Relaxed structures: CdSb

Biaxial strain was applied to CdSb in the (001) plane. Positive strain is tensile. The atoms and the rest of the lattice relaxed, so that the only stress is the imposed one.

CdSb (Pbca), relaxed in LAK (VASP):
{"group": "Pbca", "cell": {"a": 6.739, "b": 8.533, "c": 8.913}, "sites": [["Cd", "8c", 0.0456, 0.6188, 0.8663], ["Sb", "8c", 0.1358, 0.0736, 0.1014]]}

CdSb (Pbca), relaxed in PBE+D3 (SIESTA):
{"group": "Pbca", "cell": {"a": 6.545, "b": 8.379, "c": 8.572}, "sites": [["Cd", "8c", 0.0515, 0.6272, 0.8678], ["Sb", "8c", 0.1398, 0.0726, 0.1057]]}

CdSb (Pbca), -1.5% biaxial strain in the (001) plane, relaxed in LDA (VASP):
{"group": "Pbca", "cell": {"a": 6.292, "b": 8.036, "c": 8.582}, "sites": [["Cd", "8c", 0.0476, 0.6138, 0.8665], ["Sb", "8c", 0.1399, 0.0776, 0.1046]]}

CdSb (Pbca), -1.5% biaxial strain in the (001) plane, relaxed in PBE+D3 (SIESTA):
{"group": "Pbca", "cell": {"a": 6.446, "b": 8.254, "c": 8.698}, "sites": [["Cd", "8c", 0.0528, 0.6236, 0.8653], ["Sb", "8c", 0.1408, 0.0737, 0.1044]]}

CdSb (Pbca), -0.75% biaxial strain in the (001) plane, relaxed in LDA (VASP):
{"group": "Pbca", "cell": {"a": 6.34, "b": 8.097, "c": 8.524}, "sites": [["Cd", "8c", 0.0459, 0.6154, 0.8673], ["Sb", "8c", 0.1398, 0.0771, 0.1049]]}

CdSb (Pbca), -0.75% biaxial strain in the (001) plane, relaxed in PBE+D3 (SIESTA):
{"group": "Pbca", "cell": {"a": 6.495, "b": 8.317, "c": 8.634}, "sites": [["Cd", "8c", 0.0521, 0.6256, 0.8667], ["Sb", "8c", 0.1403, 0.073, 0.1051]]}

CdSb (Pbca), +0.75% biaxial strain in the (001) plane, relaxed in LDA (VASP):
{"group": "Pbca", "cell": {"a": 6.436, "b": 8.219, "c": 8.413}, "sites": [["Cd", "8c", 0.0432, 0.6182, 0.8689], ["Sb", "8c", 0.1394, 0.0762, 0.1055]]}

CdSb (Pbca), +0.75% biaxial strain in the (001) plane, relaxed in PBE+D3 (SIESTA):
{"group": "Pbca", "cell": {"a": 6.594, "b": 8.442, "c": 8.504}, "sites": [["Cd", "8c", 0.0511, 0.6293, 0.8694], ["Sb", "8c", 0.1392, 0.072, 0.1065]]}

CdSb (Pbca), +1.5% biaxial strain in the (001) plane, relaxed in LDA (VASP):
{"group": "Pbca", "cell": {"a": 6.484, "b": 8.28, "c": 8.357}, "sites": [["Cd", "8c", 0.0421, 0.6196, 0.8698], ["Sb", "8c", 0.1391, 0.0759, 0.1058]]}

CdSb (Pbca), +1.5% biaxial strain in the (001) plane, relaxed in LAK (VASP):
{"group": "Pbca", "cell": {"a": 6.845, "b": 8.663, "c": 8.795}, "sites": [["Cd", "8c", 0.0479, 0.622, 0.8688], ["Sb", "8c", 0.1339, 0.0735, 0.1026]]}

CdSb (Pbca), +1.5% biaxial strain in the (001) plane, relaxed in PBE+D3 (SIESTA):
{"group": "Pbca", "cell": {"a": 6.643, "b": 8.505, "c": 8.444}, "sites": [["Cd", "8c", 0.0513, 0.631, 0.8709], ["Sb", "8c", 0.1384, 0.0717, 0.1073]]}

CdSb (Pbca), +1.5% biaxial strain in the (001) plane, other dimensions held, relaxed in LDA (VASP):
{"group": "Pbca", "cell": {"a": 6.484, "b": 8.28, "c": 8.469}, "sites": [["Cd", "8c", 0.0422, 0.6177, 0.8692], ["Sb", "8c", 0.1386, 0.076, 0.1052]]}

CdSb (Pbca), +1.5% biaxial strain in the (001) plane, other dimensions held, relaxed in PBE+D3 (SIESTA):
{"group": "Pbca", "cell": {"a": 6.643, "b": 8.505, "c": 8.573}, "sites": [["Cd", "8c", 0.0524, 0.6294, 0.8693], ["Sb", "8c", 0.1383, 0.072, 0.106]]}
